Relaxed structures: MnSnO3

Biaxial strain was applied to MnSnO3 in the (0001) plane. Positive strain is tensile. The atoms and the rest of the lattice relaxed, so that the only stress is the imposed one.

MnSnO3 (R-3), -3% biaxial strain in the (0001) plane, spin-polarized, relaxed in PBEsol (Quantum ESPRESSO):
{"group": "R-3", "cell": {"a": 5.201, "c": 14.883}, "sites": [["Mn", "6c", 0, 0, 0.357], ["O", "18f", 0.0076, 0.3063, 0.7528], ["Sn", "6c", 0, 0, 0.1509]]}

MnSnO3 (R-3), -1.5% biaxial strain in the (0001) plane, spin-polarized, relaxed in PBEsol (Quantum ESPRESSO):
{"group": "R-3", "cell": {"a": 5.282, "c": 14.636}, "sites": [["Mn", "6c", 0, 0, 0.3594], ["O", "18f", 0.0096, 0.7033, 0.7525], ["Sn", "6c", 0, 0, 0.1504]]}

MnSnO3 (R-3), +1.5% biaxial strain in the (0001) plane, spin-polarized, relaxed in PBEsol (Quantum ESPRESSO):
{"group": "R-3", "cell": {"a": 5.442, "c": 14.153}, "sites": [["Mn", "6c", 0, 0, 0.3642], ["O", "18f", 0.0119, 0.7056, 0.7521], ["Sn", "6c", 0, 0, 0.1494]]}

MnSnO3 (R-3), +3% biaxial strain in the (0001) plane, spin-polarized, relaxed in PBEsol (Quantum ESPRESSO):
{"group": "R-3", "cell": {"a": 5.523, "c": 13.927}, "sites": [["Mn", "6c", 0, 0, 0.3667], ["O", "18f", 0.0124, 0.3067, 0.7519], ["Sn", "6c", 0, 0, 0.149]]}

MnSnO3 (R-3), +3% biaxial strain in the (0001) plane, other dimensions held, spin-polarized, relaxed in PBEsol (Quantum ESPRESSO):
{"group": "R-3", "cell": {"a": 5.523, "c": 14.392}, "sites": [["Mn", "6c", 0, 0, 0.3651], ["O", "18f", 0.013, 0.3077, 0.7531], ["Sn", "6c", 0, 0, 0.1507]]}
